Relaxed structures: Ni2Au3CuSn6

One point defect at a time was put into Ni2Au3CuSn6: Cu-on-Sn antisite (site 2 of 3); Au-on-Sn antisite (site 3 of 3). The perfect cell has 36 atoms. Its lattice was held, and the atoms relaxed.

Ni2Au3CuSn6 (P-3m1), relaxed in r2SCAN:
{"group": "P-3m1", "cell": {"a": 4.161, "c": 15.906}, "sites": [["Au", "1b", 0, 0, 0.5], ["Au", "2c", 0, 0, 0.1696], ["Cu", "1a", 0, 0, 0], ["Ni", "2c", 0, 0, 0.3351], ["Sn", "2d", "1/3", "2/3", 0.2665], ["Sn", "2d", "1/3", "2/3", 0.5958], ["Sn", "2d", "1/3", "2/3", 0.9234]]}

Ni2Au3CuSn6 (P-3m1), relaxed in PBEsol:
{"group": "P-3m1", "cell": {"a": 4.14, "c": 15.812}, "sites": [["Au", "1b", 0, 0, 0.5], ["Au", "2c", 0, 0, 0.1695], ["Cu", "1a", 0, 0, 0], ["Ni", "2c", 0, 0, 0.3351], ["Sn", "2d", "1/3", "2/3", 0.2657], ["Sn", "2d", "1/3", "2/3", 0.5953], ["Sn", "2d", "1/3", "2/3", 0.9231]]}

A neutral Cu-on-Sn antisite (site 2 of 3) in Ni2Au3CuSn6 (P-3m1), 36-atom cell, relaxed in r2SCAN:
{"group": "P31m", "cell": {"a": 7.207, "c": 15.906}, "sites": [["Au", "3c", 0, 0.3192, 0.173], ["Au", "3c", 0, 0.333, 0.8307], ["Au", "3c", 0, 0.3382, 0.4987], ["Cu", "1a", 0, 0, 0.2733], ["Cu", "3c", 0, 0.3356, 0.002], ["Ni", "3c", 0, 0.3335, 0.6638], ["Ni", "3c", 0, 0.3355, 0.3351], ["Sn", "1a", 0, 0, 0.5943], ["Sn", "1a", 0, 0, 0.9261], ["Sn", "2b", "1/3", "2/3", 0.2632], ["Sn", "2b", "1/3", "2/3", 0.595], ["Sn", "2b", "1/3", "2/3", 0.9246], ["Sn", "3c", 0, 0.6665, 0.0799], ["Sn", "3c", 0, 0.6672, 0.733], ["Sn", "3c", 0, 0.6767, 0.3974]]}

A neutral Cu-on-Sn antisite (site 2 of 3) in Ni2Au3CuSn6 (P-3m1), 36-atom cell, relaxed in PBEsol:
{"group": "P31m", "cell": {"a": 7.171, "c": 15.812}, "sites": [["Au", "3c", 0, 0.3159, 0.173], ["Au", "3c", 0, 0.3327, 0.8308], ["Au", "3c", 0, 0.3384, 0.4985], ["Cu", "1a", 0, 0, 0.2731], ["Cu", "3c", 0, 0.3347, 0.0022], ["Ni", "3c", 0, 0.3335, 0.6638], ["Ni", "3c", 0, 0.3362, 0.3349], ["Sn", "1a", 0, 0, 0.5933], ["Sn", "1a", 0, 0, 0.9257], ["Sn", "2b", "1/3", "2/3", 0.262], ["Sn", "2b", "1/3", "2/3", 0.5941], ["Sn", "2b", "1/3", "2/3", 0.9241], ["Sn", "3c", 0, 0.6637, 0.0805], ["Sn", "3c", 0, 0.6672, 0.734], ["Sn", "3c", 0, 0.6771, 0.398]]}

A neutral Au-on-Sn antisite (site 3 of 3) in Ni2Au3CuSn6 (P-3m1), 36-atom cell, relaxed in r2SCAN:
{"group": "P31m", "cell": {"a": 7.207, "c": 15.906}, "sites": [["Au", "1a", 0, 0, 0.3965], ["Au", "3c", 0, 0.6655, 0.1702], ["Au", "3c", 0, 0.6668, 0.8299], ["Au", "3c", 0, 0.6702, 0.4992], ["Cu", "3c", 0, 0.6661, 0.0004], ["Ni", "3c", 0, 0.6588, 0.3349], ["Ni", "3c", 0, 0.6652, 0.664], ["Sn", "1a", 0, 0, 0.0776], ["Sn", "1a", 0, 0, 0.7319], ["Sn", "2b", "1/3", "2/3", 0.0781], ["Sn", "2b", "1/3", "2/3", 0.4062], ["Sn", "2b", "1/3", "2/3", 0.7324], ["Sn", "3c", 0, 0.3263, 0.2703], ["Sn", "3c", 0, 0.3323, 0.5947], ["Sn", "3c", 0, 0.3328, 0.9234]]}

A neutral Au-on-Sn antisite (site 3 of 3) in Ni2Au3CuSn6 (P-3m1), 36-atom cell, relaxed in PBEsol:
{"group": "P31m", "cell": {"a": 7.171, "c": 15.812}, "sites": [["Au", "1a", 0, 0, 0.3963], ["Au", "3c", 0, 0.6654, 0.1703], ["Au", "3c", 0, 0.6671, 0.8299], ["Au", "3c", 0, 0.6731, 0.499], ["Cu", "3c", 0, 0.6659, 0.0004], ["Ni", "3c", 0, 0.6572, 0.3349], ["Ni", "3c", 0, 0.6652, 0.6639], ["Sn", "1a", 0, 0, 0.0781], ["Sn", "1a", 0, 0, 0.7324], ["Sn", "2b", "1/3", "2/3", 0.0788], ["Sn", "2b", "1/3", "2/3", 0.4074], ["Sn", "2b", "1/3", "2/3", 0.7333], ["Sn", "3c", 0, 0.3247, 0.2699], ["Sn", "3c", 0, 0.3329, 0.9229], ["Sn", "3c", 0, 0.3336, 0.5935]]}
